Magnetic moments of Gd3Cu3Bi4 (I-43d)

The starting structure is that of Ce3Cu3Sb4 (I-43d), with Ce replaced by Gd, and Sb replaced by Bi.

VASP relaxed the atoms and the lattice in PBE+U, with PBE PAW potentials (Cu, Gd, Bi), a 520 eV cutoff, Gaussian smearing of 0.1 eV, U = 6 eV on Gd f and 4×4×4 k-points along the computed cell's own vectors. The spins are collinear and spin–orbit coupling is left out, so no moment has an orbital part. An atom's moment is the part within a sphere round it, so the atoms' moments needn't add up to the cell's. In a test, a search of spin orders like the one below ended with antiparallel spins for three in four known antiferromagnets, and with parallel ones for seven in eight ferromagnets.

Computing times, on virtual CPUs of a shared server
Method | k-points | Work | Runs | Total CPU time
PBE+U (VASP) | 4×4×4 | 1 cell of 20 atoms, relaxed | 6 | 28 h
A total includes any relaxation, mostly from another method's geometry, and further runs for band edges, spin states, other properties or references, whose cells and meshes can differ.

The PBE+U formation energy is against the pure elements, each relaxed by the same method, and has no fitted corrections. In a test on known compounds, such values lay typically 0.05 eV per atom from measured enthalpies, and over 0.18 in one case of ten. It doesn't show whether the crystal is stable against other compounds.

Property | Method and value
Net spin moment of the 20-atom cell | PBE+U gives 0.00 μB
Formation energy | PBE+U gives −0.517 eV/atom
Volume | PBE+U gives 24.36 Å³ per atom

In PBE+U the state given has antiparallel spins that cancel, and a gap at the computed k-points. Its spins started with sizes of 7 μB on Gd. The crystal was first relaxed from a start with parallel spins, and two other patterns of signs were then tried at that geometry. The lower lay 10 meV per atom of Gd below the first state, so it was relaxed in its turn and is the one given. The first had parallel spins, with a net moment of 42.02 μB for this cell. An order that wasn't tried may lie lower. The relaxation kept the symmetry of the atoms and their starting spins. Any distortions of under 0.02 Å were then averaged out.

The crystal is cubic (I-43d). Its 20-atom cell in fractional coordinates:
a, b, c = 8.586, 8.586, 8.586 Å; α, β, γ = 109.47°, 109.47°, 109.47°
Cu 0.375 0.25 0.625
Cu 0.125 0.75 0.875
Cu 0.25 0.625 0.375
Cu 0.75 0.875 0.125
Cu 0.625 0.375 0.25
Cu 0.875 0.125 0.75
Gd 0.875 0.25 0.125
Gd 0.625 0.75 0.375
Gd 0.25 0.125 0.875
Gd 0.75 0.375 0.625
Gd 0.125 0.875 0.25
Gd 0.375 0.625 0.75
Bi 0.6651 0.5 0
Bi 0.5 0 0.6651
Bi 0 0.6651 0.5
Bi 0.8349 0.8349 0.8349
Bi 0.5 0 0.1651
Bi 0.1651 0.5 0
Bi 0 0.1651 0.5
Bi 0.3349 0.3349 0.3349

Spin moments in μB, in the same order of atoms:
PBE+U: 0.01 0.01 0.00 0.00 −0.01 −0.01 6.93 6.93 6.92 −6.92 −6.93 −6.93 0.00 0.00 0.00 0.00 0.00 0.00 0.00 0.00